Relaxed structures: Mn2CoGe

In Mn2CoGe, one Ge atom in 8 was replaced by Zn, In or Sb. All runs used one cell of 32 atoms, in which the atoms and the lattice relaxed.

Zn substituting for Ge in Mn2CoGe (F-43m), 1 in 8, spin-polarized, relaxed in PBEsol (doubtful):
{"group": "F-43m", "cell": {"a": 11.295}, "sites": [["Co", "16e", 0.1248, 0.1248, 0.3752], ["Co", "16e", 0.126, 0.126, 0.874], ["Ge", "4b", 0, 0, 0.5], ["Ge", "24g", 0.0019, 0.25, 0.75], ["Mn", "4c", 0.25, 0.25, 0.25], ["Mn", "4d", 0.25, 0.25, 0.75], ["Mn", "16e", 0.1241, 0.1241, 0.6241], ["Mn", "16e", 0.1265, 0.1265, 0.1265], ["Mn", "24f", 0, 0, 0.2476], ["Zn", "4a", 0, 0, 0]]}

In substituting for Ge in Mn2CoGe (F-43m), 1 in 8, spin-polarized, relaxed in PBEsol (doubtful):
{"group": "F-43m", "cell": {"a": 11.365}, "sites": [["Co", "16e", 0.1243, 0.1243, 0.3757], ["Co", "16e", 0.1293, 0.1293, 0.8707], ["Ge", "4b", 0, 0, 0.5], ["Ge", "24g", 0.0009, 0.25, 0.75], ["In", "4a", 0, 0, 0], ["Mn", "4c", 0.25, 0.25, 0.25], ["Mn", "4d", 0.25, 0.25, 0.75], ["Mn", "16e", 0.1244, 0.1244, 0.6244], ["Mn", "16e", 0.1311, 0.1311, 0.1311], ["Mn", "24f", 0, 0, 0.25]]}

In substituting for Ge in Mn2CoGe (F-43m), 1 in 8, spin-polarized, relaxed in r2SCAN (doubtful):
{"group": "F-43m", "cell": {"a": 11.958}, "sites": [["Co", "16e", 0.1256, 0.1256, 0.3744], ["Co", "16e", 0.1295, 0.1295, 0.8705], ["Ge", "4b", 0, 0, 0.5], ["Ge", "24g", 0.0025, 0.25, 0.75], ["In", "4a", 0, 0, 0], ["Mn", "4c", 0.25, 0.25, 0.25], ["Mn", "4d", 0.25, 0.25, 0.75], ["Mn", "16e", 0.1246, 0.1246, 0.6246], ["Mn", "16e", 0.1295, 0.1295, 0.1295], ["Mn", "24f", 0, 0, 0.2485]]}

Sb substituting for Ge in Mn2CoGe (F-43m), 1 in 8, spin-polarized, relaxed in PBEsol (doubtful):
{"group": "F-43m", "cell": {"a": 11.363}, "sites": [["Co", "16e", 0.1242, 0.1242, 0.3758], ["Co", "16e", 0.1284, 0.1284, 0.8716], ["Ge", "4b", 0, 0, 0.5], ["Ge", "24g", 0.0013, 0.25, 0.25], ["Mn", "4c", 0.25, 0.25, 0.25], ["Mn", "4d", 0.25, 0.25, 0.75], ["Mn", "16e", 0.1251, 0.1251, 0.6251], ["Mn", "16e", 0.1284, 0.1284, 0.1284], ["Mn", "24f", 0, 0, 0.2521], ["Sb", "4a", 0, 0, 0]]}

Sb substituting for Ge in Mn2CoGe (F-43m), 1 in 8, spin-polarized, relaxed in r2SCAN (doubtful):
{"group": "F-43m", "cell": {"a": 11.799}, "sites": [["Co", "16e", 0.1231, 0.1231, 0.3769], ["Co", "16e", 0.1275, 0.1275, 0.8725], ["Ge", "4b", 0, 0, 0.5], ["Ge", "24g", 0.0041, 0.25, 0.75], ["Mn", "4c", 0.25, 0.25, 0.25], ["Mn", "4d", 0.25, 0.25, 0.75], ["Mn", "16e", 0.123, 0.123, 0.623], ["Mn", "16e", 0.1301, 0.1301, 0.1301], ["Mn", "24f", 0, 0, 0.2483], ["Sb", "4a", 0, 0, 0]]}
